Relaxed structures: C5H10N2NiO8

Hydrostatic pressure was applied to C5H10N2NiO8. The atoms and the lattice relaxed at each pressure.

C5H10N2NiO8 (P-1), spin-polarized, relaxed in r2SCAN+rVV10 (our DFT code):
{"group": "P-1", "cell": {"a": 6.035, "b": 7.563, "c": 10.68, "alpha": 86.46, "beta": 80.13, "gamma": 79.2}, "sites": [["C", "2i", 0.2797, 0.8855, 0.7875], ["C", "2i", 0.3252, 0.3485, 0.8337], ["C", "2i", 0.3953, 0.8025, 0.0129], ["C", "2i", 0.3999, 0.2929, 0.9569], ["C", "2i", 0.4291, 0.8079, 0.8801], ["H", "2i", 0.0908, 0.9993, 0.2851], ["H", "2i", 0.0973, 0.4133, 0.0825], ["H", "2i", 0.1018, 0.566, 0.6936], ["H", "2i", 0.1721, 0.7383, 0.6221], ["H", "2i", 0.2172, 0.5476, 0.478], ["H", "2i", 0.2428, 0.8598, 0.0761], ["H", "2i", 0.2598, 0.061, 0.5766], ["H", "2i", 0.3105, 0.2452, 0.6054], ["H", "2i", 0.3341, 0.9008, 0.3064], ["H", "2i", 0.3994, 0.5714, 0.3547], ["N", "2i", 0.2599, 0.3381, 0.0681], ["N", "2i", 0.3601, 0.2782, 0.1673], ["Ni", "2i", 0.2778, 0.2418, 0.3603], ["O", "2i", 0.0718, 0.6503, 0.6207], ["O", "2i", 0.0816, 0.9632, 0.8242], ["O", "2i", 0.1435, 0.4608, 0.8332], ["O", "2i", 0.2059, 0.9931, 0.3421], ["O", "2i", 0.232, 0.1882, 0.5505], ["O", "2i", 0.3221, 0.4842, 0.4079], ["O", "2i", 0.3703, 0.8611, 0.6695], ["O", "2i", 0.4516, 0.2814, 0.7346]]}

C5H10N2NiO8 (P-1), spin-polarized, relaxed in rVV10 (our DFT code):
{"group": "P-1", "cell": {"a": 6.083, "b": 7.667, "c": 10.76, "alpha": 86.55, "beta": 80.13, "gamma": 79.09}, "sites": [["C", "2i", 0.2752, 0.8864, 0.7904], ["C", "2i", 0.3255, 0.349, 0.834], ["C", "2i", 0.3947, 0.8018, 0.0139], ["C", "2i", 0.4004, 0.2935, 0.9567], ["C", "2i", 0.4262, 0.8083, 0.8814], ["H", "2i", 0.0935, 0.9988, 0.283], ["H", "2i", 0.0984, 0.4132, 0.0835], ["H", "2i", 0.1025, 0.565, 0.6927], ["H", "2i", 0.1723, 0.7377, 0.6224], ["H", "2i", 0.2191, 0.546, 0.4786], ["H", "2i", 0.2428, 0.8583, 0.0774], ["H", "2i", 0.2597, 0.0604, 0.5774], ["H", "2i", 0.3116, 0.2443, 0.6054], ["H", "2i", 0.3362, 0.8994, 0.3059], ["H", "2i", 0.4007, 0.5693, 0.3545], ["N", "2i", 0.261, 0.338, 0.0684], ["N", "2i", 0.3631, 0.2772, 0.1672], ["Ni", "2i", 0.28, 0.2409, 0.3597], ["O", "2i", 0.0734, 0.649, 0.6194], ["O", "2i", 0.0768, 0.9638, 0.8282], ["O", "2i", 0.1431, 0.4612, 0.8333], ["O", "2i", 0.207, 0.9918, 0.3414], ["O", "2i", 0.2307, 0.1874, 0.5513], ["O", "2i", 0.3271, 0.4818, 0.4094], ["O", "2i", 0.3638, 0.8631, 0.6712], ["O", "2i", 0.4523, 0.2826, 0.7341]]}

C5H10N2NiO8 (P-1), spin-polarized, relaxed in LDA (VASP):
{"group": "P-1", "cell": {"a": 5.923, "b": 7.44, "c": 10.43, "alpha": 86.3, "beta": 79.58, "gamma": 79.07}, "sites": [["C", "2i", 0.2716, 0.8896, 0.7865], ["C", "2i", 0.3251, 0.3494, 0.832], ["C", "2i", 0.3907, 0.8081, 0.0155], ["C", "2i", 0.4008, 0.2921, 0.9561], ["C", "2i", 0.4226, 0.8125, 0.8798], ["H", "2i", 0.0912, 0.421, 0.0882], ["H", "2i", 0.0932, 0.9998, 0.2828], ["H", "2i", 0.1014, 0.5646, 0.6966], ["H", "2i", 0.1758, 0.7445, 0.6199], ["H", "2i", 0.2049, 0.5494, 0.4879], ["H", "2i", 0.2343, 0.8704, 0.0817], ["H", "2i", 0.2627, 0.0532, 0.575], ["H", "2i", 0.3131, 0.2459, 0.6065], ["H", "2i", 0.3467, 0.8961, 0.3076], ["H", "2i", 0.4019, 0.5736, 0.3589], ["N", "2i", 0.2607, 0.3406, 0.0709], ["N", "2i", 0.3639, 0.2783, 0.1705], ["Ni", "2i", 0.2782, 0.2441, 0.3611], ["O", "2i", 0.0686, 0.9715, 0.8234], ["O", "2i", 0.0722, 0.6516, 0.619], ["O", "2i", 0.1405, 0.4666, 0.8316], ["O", "2i", 0.2135, 0.9952, 0.3419], ["O", "2i", 0.2292, 0.1865, 0.5509], ["O", "2i", 0.3146, 0.4849, 0.4121], ["O", "2i", 0.3635, 0.8603, 0.6654], ["O", "2i", 0.4511, 0.2824, 0.7281]]}

C5H10N2NiO8 (P-1), spin-polarized, relaxed in BEEF-vdW (VASP):
{"group": "P-1", "cell": {"a": 6.222, "b": 7.907, "c": 10.84, "alpha": 86.2, "beta": 80.34, "gamma": 78.02}, "sites": [["C", "2i", 0.2805, 0.8799, 0.7897], ["C", "2i", 0.3269, 0.3489, 0.8345], ["C", "2i", 0.3975, 0.7961, 0.0122], ["C", "2i", 0.4001, 0.2946, 0.9574], ["C", "2i", 0.4293, 0.8038, 0.8809], ["H", "2i", 0.0976, 0.0063, 0.2831], ["H", "2i", 0.1014, 0.5673, 0.6921], ["H", "2i", 0.104, 0.4073, 0.0814], ["H", "2i", 0.1647, 0.7334, 0.622], ["H", "2i", 0.218, 0.5439, 0.4711], ["H", "2i", 0.2481, 0.8488, 0.0743], ["H", "2i", 0.2633, 0.0657, 0.576], ["H", "2i", 0.3135, 0.242, 0.6038], ["H", "2i", 0.3334, 0.9054, 0.3052], ["H", "2i", 0.3949, 0.5638, 0.3506], ["N", "2i", 0.2623, 0.3357, 0.0677], ["N", "2i", 0.3625, 0.2772, 0.166], ["Ni", "2i", 0.2833, 0.2408, 0.3576], ["O", "2i", 0.0698, 0.6493, 0.6209], ["O", "2i", 0.084, 0.9525, 0.8265], ["O", "2i", 0.1451, 0.4563, 0.8337], ["O", "2i", 0.2103, 0.9975, 0.3391], ["O", "2i", 0.2373, 0.188, 0.55], ["O", "2i", 0.3227, 0.4808, 0.4043], ["O", "2i", 0.3694, 0.8604, 0.672], ["O", "2i", 0.4552, 0.2857, 0.7366]]}

C5H10N2NiO8 (P-1), at 2 GPa, spin-polarized, relaxed in r2SCAN+rVV10 (our DFT code):
{"group": "P-1", "cell": {"a": 5.911, "b": 7.203, "c": 10.713, "alpha": 83.83, "beta": 78.13, "gamma": 81.18}, "sites": [["C", "2i", 0.2657, 0.871, 0.7918], ["C", "2i", 0.3106, 0.3279, 0.8377], ["C", "2i", 0.3904, 0.8018, 0.0151], ["C", "2i", 0.4002, 0.2912, 0.9572], ["C", "2i", 0.4167, 0.7943, 0.8833], ["H", "2i", 0.085, 0.5394, 0.6936], ["H", "2i", 0.0929, 0.0051, 0.2846], ["H", "2i", 0.1036, 0.4276, 0.0828], ["H", "2i", 0.1712, 0.7256, 0.6277], ["H", "2i", 0.2191, 0.5571, 0.4788], ["H", "2i", 0.2409, 0.8672, 0.0788], ["H", "2i", 0.2489, 0.0514, 0.5742], ["H", "2i", 0.3028, 0.2389, 0.6079], ["H", "2i", 0.3402, 0.9109, 0.3032], ["H", "2i", 0.404, 0.6015, 0.3517], ["N", "2i", 0.2665, 0.3489, 0.068], ["N", "2i", 0.3732, 0.2981, 0.1654], ["Ni", "2i", 0.2839, 0.2545, 0.3594], ["O", "2i", 0.065, 0.9488, 0.8295], ["O", "2i", 0.0654, 0.6349, 0.6213], ["O", "2i", 0.1214, 0.4338, 0.8371], ["O", "2i", 0.2046, 0.9953, 0.3433], ["O", "2i", 0.2263, 0.1862, 0.5496], ["O", "2i", 0.3325, 0.5019, 0.4076], ["O", "2i", 0.3588, 0.8472, 0.6732], ["O", "2i", 0.4314, 0.2511, 0.7404]]}

C5H10N2NiO8 (P-1), at 2 GPa, spin-polarized, relaxed in rVV10 (our DFT code):
{"group": "P-1", "cell": {"a": 5.955, "b": 7.311, "c": 10.791, "alpha": 83.27, "beta": 77.85, "gamma": 80.96}, "sites": [["C", "2i", 0.2598, 0.8701, 0.7936], ["C", "2i", 0.3102, 0.3267, 0.8385], ["C", "2i", 0.3887, 0.8016, 0.0155], ["C", "2i", 0.4013, 0.2907, 0.9573], ["C", "2i", 0.4122, 0.7936, 0.8841], ["H", "2i", 0.0848, 0.5376, 0.6938], ["H", "2i", 0.0967, 0.0059, 0.2847], ["H", "2i", 0.1059, 0.4278, 0.0835], ["H", "2i", 0.17, 0.7243, 0.6272], ["H", "2i", 0.2216, 0.5544, 0.4797], ["H", "2i", 0.2398, 0.8668, 0.0794], ["H", "2i", 0.2481, 0.0506, 0.5758], ["H", "2i", 0.3007, 0.2378, 0.6089], ["H", "2i", 0.3438, 0.9113, 0.3043], ["H", "2i", 0.4054, 0.5996, 0.3512], ["N", "2i", 0.2686, 0.3489, 0.0685], ["N", "2i", 0.3778, 0.2986, 0.1656], ["Ni", "2i", 0.2864, 0.2548, 0.3594], ["O", "2i", 0.0581, 0.947, 0.8316], ["O", "2i", 0.0662, 0.6326, 0.6203], ["O", "2i", 0.1197, 0.4321, 0.838], ["O", "2i", 0.2071, 0.9951, 0.3446], ["O", "2i", 0.2221, 0.1855, 0.5515], ["O", "2i", 0.3382, 0.4991, 0.4091], ["O", "2i", 0.352, 0.8477, 0.6738], ["O", "2i", 0.4304, 0.2506, 0.7405]]}

C5H10N2NiO8 (P-1), at 2 GPa, spin-polarized, relaxed in LDA (CP2K):
{"group": "P-1", "cell": {"a": 5.818, "b": 7.185, "c": 10.448, "alpha": 83.38, "beta": 77.6, "gamma": 80.85}, "sites": [["C", "2i", 0.2594, 0.8754, 0.7897], ["C", "2i", 0.3126, 0.3298, 0.8357], ["C", "2i", 0.3874, 0.807, 0.0161], ["C", "2i", 0.401, 0.2903, 0.9567], ["C", "2i", 0.4116, 0.7991, 0.8818], ["H", "2i", 0.087, 0.5395, 0.6968], ["H", "2i", 0.0956, 0.0077, 0.2827], ["H", "2i", 0.0989, 0.4359, 0.0878], ["H", "2i", 0.1753, 0.7316, 0.6247], ["H", "2i", 0.2077, 0.5539, 0.4879], ["H", "2i", 0.2346, 0.8763, 0.0821], ["H", "2i", 0.2521, 0.0455, 0.5736], ["H", "2i", 0.303, 0.2382, 0.61], ["H", "2i", 0.3514, 0.909, 0.3047], ["H", "2i", 0.4066, 0.5982, 0.3554], ["N", "2i", 0.267, 0.3509, 0.0708], ["N", "2i", 0.3765, 0.2971, 0.1696], ["Ni", "2i", 0.2843, 0.2558, 0.3599], ["O", "2i", 0.0543, 0.956, 0.8274], ["O", "2i", 0.066, 0.6372, 0.6198], ["O", "2i", 0.1203, 0.4391, 0.8344], ["O", "2i", 0.2119, 0.9996, 0.344], ["O", "2i", 0.2201, 0.1844, 0.5513], ["O", "2i", 0.3273, 0.497, 0.4122], ["O", "2i", 0.3536, 0.8481, 0.6677], ["O", "2i", 0.4345, 0.2553, 0.7336]]}

C5H10N2NiO8 (P-1), at 4 GPa, spin-polarized, relaxed in rVV10 (VASP):
{"group": "P-1", "cell": {"a": 5.833, "b": 7.194, "c": 10.692, "alpha": 79.3, "beta": 75.23, "gamma": 81.29}, "sites": [["C", "2i", 0.24, 0.8541, 0.7965], ["C", "2i", 0.2955, 0.3003, 0.8466], ["C", "2i", 0.3822, 0.8094, 0.0157], ["C", "2i", 0.3946, 0.7823, 0.8876], ["C", "2i", 0.4024, 0.2825, 0.9587], ["H", "2i", 0.069, 0.5095, 0.6994], ["H", "2i", 0.1065, 0.0217, 0.2884], ["H", "2i", 0.1182, 0.4461, 0.0798], ["H", "2i", 0.1649, 0.707, 0.6324], ["H", "2i", 0.2244, 0.5587, 0.4818], ["H", "2i", 0.2334, 0.048, 0.5752], ["H", "2i", 0.2379, 0.8861, 0.0783], ["H", "2i", 0.2903, 0.2276, 0.6177], ["H", "2i", 0.3579, 0.9314, 0.3068], ["H", "2i", 0.4009, 0.63, 0.3436], ["N", "2i", 0.2797, 0.3606, 0.0664], ["N", "2i", 0.3975, 0.3217, 0.1609], ["Ni", "2i", 0.2956, 0.2733, 0.3593], ["O", "2i", 0.0316, 0.93, 0.8346], ["O", "2i", 0.0597, 0.614, 0.6236], ["O", "2i", 0.0955, 0.4, 0.8483], ["O", "2i", 0.2121, 0.1882, 0.5559], ["O", "2i", 0.2139, 0.0084, 0.3503], ["O", "2i", 0.3371, 0.831, 0.6742], ["O", "2i", 0.3479, 0.5173, 0.4058], ["O", "2i", 0.4113, 0.2162, 0.75]]}

C5H10N2NiO8 (P-1), at 4 GPa, spin-polarized, relaxed in LDA (VASP):
{"group": "P-1", "cell": {"a": 5.717, "b": 7.072, "c": 10.378, "alpha": 78.54, "beta": 74.26, "gamma": 81.26}, "sites": [["C", "2i", 0.2377, 0.8542, 0.7931], ["C", "2i", 0.2954, 0.2994, 0.8452], ["C", "2i", 0.3786, 0.8141, 0.0168], ["C", "2i", 0.3905, 0.7837, 0.8869], ["C", "2i", 0.4047, 0.2819, 0.9576], ["H", "2i", 0.0661, 0.5084, 0.7053], ["H", "2i", 0.1091, 0.0281, 0.2861], ["H", "2i", 0.117, 0.4566, 0.0805], ["H", "2i", 0.1681, 0.7124, 0.6306], ["H", "2i", 0.2108, 0.556, 0.4904], ["H", "2i", 0.2271, 0.0437, 0.5712], ["H", "2i", 0.2313, 0.8967, 0.0809], ["H", "2i", 0.2858, 0.2237, 0.6206], ["H", "2i", 0.3679, 0.9333, 0.3068], ["H", "2i", 0.4053, 0.6322, 0.3475], ["N", "2i", 0.2828, 0.365, 0.0666], ["N", "2i", 0.4009, 0.325, 0.1621], ["Ni", "2i", 0.2948, 0.2771, 0.3591], ["O", "2i", 0.0252, 0.9309, 0.8301], ["O", "2i", 0.0568, 0.6161, 0.6249], ["O", "2i", 0.093, 0.4007, 0.8481], ["O", "2i", 0.2035, 0.1876, 0.5561], ["O", "2i", 0.2203, 0.0159, 0.35], ["O", "2i", 0.3389, 0.516, 0.4085], ["O", "2i", 0.3396, 0.8278, 0.6692], ["O", "2i", 0.409, 0.2158, 0.745]]}

C5H10N2NiO8 (P-1), at 4 GPa, spin-polarized, relaxed in BEEF-vdW (VASP):
{"group": "P-1", "cell": {"a": 5.964, "b": 7.325, "c": 10.766, "alpha": 81.95, "beta": 77.2, "gamma": 80.78}, "sites": [["C", "2i", 0.2574, 0.8612, 0.7952], ["C", "2i", 0.3023, 0.3161, 0.8406], ["C", "2i", 0.3908, 0.8021, 0.0159], ["C", "2i", 0.3983, 0.2871, 0.9575], ["C", "2i", 0.4102, 0.7875, 0.8857], ["H", "2i", 0.0771, 0.5286, 0.6943], ["H", "2i", 0.102, 0.0133, 0.2845], ["H", "2i", 0.1117, 0.4308, 0.0814], ["H", "2i", 0.1662, 0.7156, 0.6307], ["H", "2i", 0.2202, 0.5583, 0.4759], ["H", "2i", 0.2443, 0.0502, 0.5741], ["H", "2i", 0.2449, 0.8687, 0.0791], ["H", "2i", 0.2975, 0.2317, 0.6107], ["H", "2i", 0.3461, 0.9184, 0.3039], ["H", "2i", 0.4032, 0.6065, 0.3476], ["N", "2i", 0.2704, 0.3506, 0.0675], ["N", "2i", 0.3821, 0.3067, 0.1633], ["Ni", "2i", 0.2902, 0.26, 0.3584], ["O", "2i", 0.0555, 0.9365, 0.8334], ["O", "2i", 0.0626, 0.6274, 0.6225], ["O", "2i", 0.1071, 0.4136, 0.8417], ["O", "2i", 0.2104, 0.0004, 0.3437], ["O", "2i", 0.2218, 0.1846, 0.5519], ["O", "2i", 0.3361, 0.506, 0.4058], ["O", "2i", 0.3498, 0.8389, 0.6753], ["O", "2i", 0.4246, 0.2422, 0.7427]]}

C5H10N2NiO8 (P-1), at 4 GPa, spin-polarized, relaxed in r2SCAN+rVV10 (our DFT code, second run):
{"group": "P-1", "cell": {"a": 5.783, "b": 7.118, "c": 10.647, "alpha": 79.67, "beta": 75.63, "gamma": 81.27}, "sites": [["C", "2i", 0.2448, 0.8557, 0.7911], ["C", "2i", 0.2997, 0.3022, 0.8467], ["C", "2i", 0.3816, 0.8098, 0.0122], ["C", "2i", 0.3982, 0.7836, 0.8836], ["C", "2i", 0.4038, 0.283, 0.9608], ["H", "2i", 0.0733, 0.5134, 0.6977], ["H", "2i", 0.1028, 0.0213, 0.2937], ["H", "2i", 0.115, 0.4439, 0.0808], ["H", "2i", 0.1661, 0.7091, 0.6299], ["H", "2i", 0.2252, 0.562, 0.4793], ["H", "2i", 0.2346, 0.0536, 0.5755], ["H", "2i", 0.236, 0.8867, 0.0744], ["H", "2i", 0.2931, 0.2315, 0.6184], ["H", "2i", 0.3548, 0.9339, 0.3091], ["H", "2i", 0.3972, 0.632, 0.3419], ["N", "2i", 0.2783, 0.3598, 0.0679], ["N", "2i", 0.3929, 0.3197, 0.1635], ["Ni", "2i", 0.2934, 0.2734, 0.3614], ["O", "2i", 0.0374, 0.9316, 0.8278], ["O", "2i", 0.06, 0.6163, 0.6227], ["O", "2i", 0.1037, 0.4053, 0.8463], ["O", "2i", 0.212, 0.0085, 0.3543], ["O", "2i", 0.2154, 0.1933, 0.5563], ["O", "2i", 0.3434, 0.8323, 0.6708], ["O", "2i", 0.3464, 0.52, 0.404], ["O", "2i", 0.4153, 0.2151, 0.7528]]}
